MgRhAl (P-62m)

MgRhAl was modelled from MgRhGa (P-62m) by replacing Ga by Al.

Method
The geometry is from PBEsol (our DFT code, 420 eV cutoff) under symmetry constraints. Values from the machine-learned potential PET-MAD-S 1.6 and r2SCAN (our DFT code) follow a separate relaxation.

Computing times, on virtual CPUs of a shared AMD EPYC server
Method | k-points | One run
PBEsol (our DFT code) | 6×6×8 | 36 s on 1 CPU
r2SCAN (our DFT code) | 6×6×8 | 64 s on 1 CPU
TM (VASP) | 6×6×8 | not given
HSE06 (our DFT code) | 6×6×8 | 71 s on 6 CPUs
PET-MAD-S 1.6 | n/a | under 1 s on 1 CPU
One run is the wall time to compute the 9-atom cell from scratch, at fixed geometry with those k-points, plus any analysis of its bands, orbitals and charges, which differs between methods.

PBEsol: This metal's shear constants change too much with the k-mesh or smearing to give. The density of states is a broadened average over interpolated bands, and can be 20% or more from the value at the Fermi level itself.

Properties
Formation energy (eV/atom): PBEsol gives −0.557, PET-MAD-S 1.6 gives −0.620, r2SCAN gives −0.614
Volume per atom (Å³): PBEsol gives 16.05, PET-MAD-S 1.6 gives 16.13, r2SCAN gives 16.13
Bulk modulus (GPa): PBEsol gives 114, PET-MAD-S 1.6 gives 106
Density of states at E_F (states/eV per atom): PBEsol gives 0.36, r2SCAN gives 0.35
Highest phonon at Γ (cm⁻¹): PBEsol gives 380, PET-MAD-S 1.6 gives 394

It has no band gap in PBEsol. It has none in HSE06 either.

Stability
At 0 K, PBEsol in the program VASP finds no imaginary vibration at the zone centre.

Structure
The crystal is hexagonal (P-62m). Its primitive cell in JSON:
{"lattice_angstrom": [[6.4766, 0.0, 0.0], [-3.2383, 5.6089, 0.0], [0.0, 0.0, 3.9764]], "species": ["Mg", "Mg", "Mg", "Al", "Al", "Al", "Rh", "Rh", "Rh"], "fractional": [[0.4197, 0.0, 0.0], [0.5803, 0.5803, 0.0], [0.0, 0.4197, 0.0], [0.7506, 0.0, 0.5], [0.2494, 0.2494, 0.5], [0.0, 0.7506, 0.5], [0.0, 0.0, 0.0], [0.3333, 0.6667, 0.5], [0.6667, 0.3333, 0.5]]}